Relaxed structures: InGa4P4Sb

In InGa4P4Sb, every In atom was replaced by B or Al. Each began in the structure of InGa4P4Sb, and the atoms and the lattice relaxed within its symmetry.

InGa4P4Sb (R3m), relaxed in LDA (CP2K):
{"group": "R3m", "cell": {"a": 3.974, "c": 48.817}, "sites": [["Ga", "3a", 0, 0, 0.1969], ["Ga", "3a", 0, 0, 0.4047], ["Ga", "3a", 0, 0, 0.5926], ["Ga", "3a", 0, 0, 0.8008], ["In", "3a", 0, 0, 0.0042], ["P", "3a", 0, 0, 0.1488], ["P", "3a", 0, 0, 0.3569], ["P", "3a", 0, 0, 0.545], ["P", "3a", 0, 0, 0.7527], ["Sb", "3a", 0, 0, 0.9474]]}

BGa4P4Sb (R3m), relaxed in LDA (CP2K):
{"group": "R3m", "cell": {"a": 3.783, "c": 47.052}, "sites": [["B", "3a", 0, 0, 0.0043], ["Ga", "3a", 0, 0, 0.1985], ["Ga", "3a", 0, 0, 0.3987], ["Ga", "3a", 0, 0, 0.5978], ["Ga", "3a", 0, 0, 0.7985], ["P", "3a", 0, 0, 0.149], ["P", "3a", 0, 0, 0.349], ["P", "3a", 0, 0, 0.5489], ["P", "3a", 0, 0, 0.749], ["Sb", "3a", 0, 0, 0.9563]]}

AlGa4P4Sb (R3m), relaxed in PBEsol (our DFT code):
{"group": "R3m", "cell": {"a": 3.94, "c": 48.488}, "sites": [["Al", "3a", 0, 0, 0.9948], ["Ga", "3a", 0, 0, 0.1999], ["Ga", "3a", 0, 0, 0.4058], ["Ga", "3a", 0, 0, 0.5973], ["Ga", "3a", 0, 0, 0.8026], ["P", "3a", 0, 0, 0.2486], ["P", "3a", 0, 0, 0.4539], ["P", "3a", 0, 0, 0.6462], ["P", "3a", 0, 0, 0.8513], ["Sb", "3a", 0, 0, 0.0496]]}

AlGa4P4Sb (R3m), relaxed in LDA (CP2K):
{"group": "R3m", "cell": {"a": 3.913, "c": 48.125}, "sites": [["Al", "3a", 0, 0, 0.0051], ["Ga", "3a", 0, 0, 0.1975], ["Ga", "3a", 0, 0, 0.4027], ["Ga", "3a", 0, 0, 0.5944], ["Ga", "3a", 0, 0, 0.8001], ["P", "3a", 0, 0, 0.1487], ["P", "3a", 0, 0, 0.3537], ["P", "3a", 0, 0, 0.5462], ["P", "3a", 0, 0, 0.7513], ["Sb", "3a", 0, 0, 0.9504]]}
